Relaxed structures: BiInSb2Te6

The Sb and Bi atoms of BiInSb2Te6 were arranged in different patterns on the sites that they share. All patterns used one cell of 20 atoms with 6 of these sites, and the atoms and the lattice relaxed.

BiInSb2Te6 (C2), Imm2 order with 67% unlike pairs, relaxed in PBEsol (VASP):
{"group": "C2", "cell": {"a": 7.584, "b": 22.512, "c": 4.42, "beta": 124.44}, "sites": [["Bi", "2a", 0, 0.199, 0], ["In", "2a", 0, 0.4021, 0], ["Sb", "2a", 0, 0.6006, 0], ["Sb", "2a", 0, 0.8033, 0], ["Te", "2a", 0, 0.9954, 0], ["Te", "2b", 0, 0.1029, 0.5], ["Te", "2b", 0, 0.3034, 0.5], ["Te", "2b", 0, 0.5032, 0.5], ["Te", "2b", 0, 0.6973, 0.5], ["Te", "2b", 0, 0.893, 0.5]]}

BiInSb2Te6 (C2), C2 order with 54% unlike pairs, relaxed in PBEsol (VASP):
{"group": "C2", "cell": {"a": 7.823, "b": 22.507, "c": 7.5, "beta": 109.68}, "sites": [["Bi", "2b", 0, 0.3504, 0.5], ["Bi", "2b", 0, 0.9498, 0.5], ["In", "2a", 0, 0.65, 0], ["In", "2b", 0, 0.15, 0.5], ["Sb", "2a", 0, 0.0546, 0], ["Sb", "2a", 0, 0.4482, 0], ["Sb", "2a", 0, 0.8509, 0], ["Sb", "2b", 0, 0.5533, 0.5], ["Te", "2a", 0, 0.2452, 0], ["Te", "2b", 0, 0.7479, 0.5], ["Te", "4c", 0.2473, 0.7511, 0.2475], ["Te", "4c", 0.2481, 0.5516, 0.2485], ["Te", "4c", 0.2482, 0.3544, 0.2432], ["Te", "4c", 0.2489, 0.9486, 0.2434], ["Te", "4c", 0.2489, 0.644, 0.7491]]}

BiInSb2Te6 (C2), Imm2 order with 42% unlike pairs, relaxed in PBEsol (VASP):
{"group": "C2", "cell": {"a": 7.483, "b": 22.499, "c": 4.411, "beta": 123.23}, "sites": [["Bi", "2a", 0, 0.6004, 0], ["In", "2a", 0, 0.398, 0], ["Sb", "2a", 0, 0.1993, 0], ["Sb", "2a", 0, 0.8047, 0], ["Te", "2a", 0, 0.9977, 0], ["Te", "2b", 0, 0.106, 0.5], ["Te", "2b", 0, 0.3, 0.5], ["Te", "2b", 0, 0.4991, 0.5], ["Te", "2b", 0, 0.6998, 0.5], ["Te", "2b", 0, 0.895, 0.5]]}
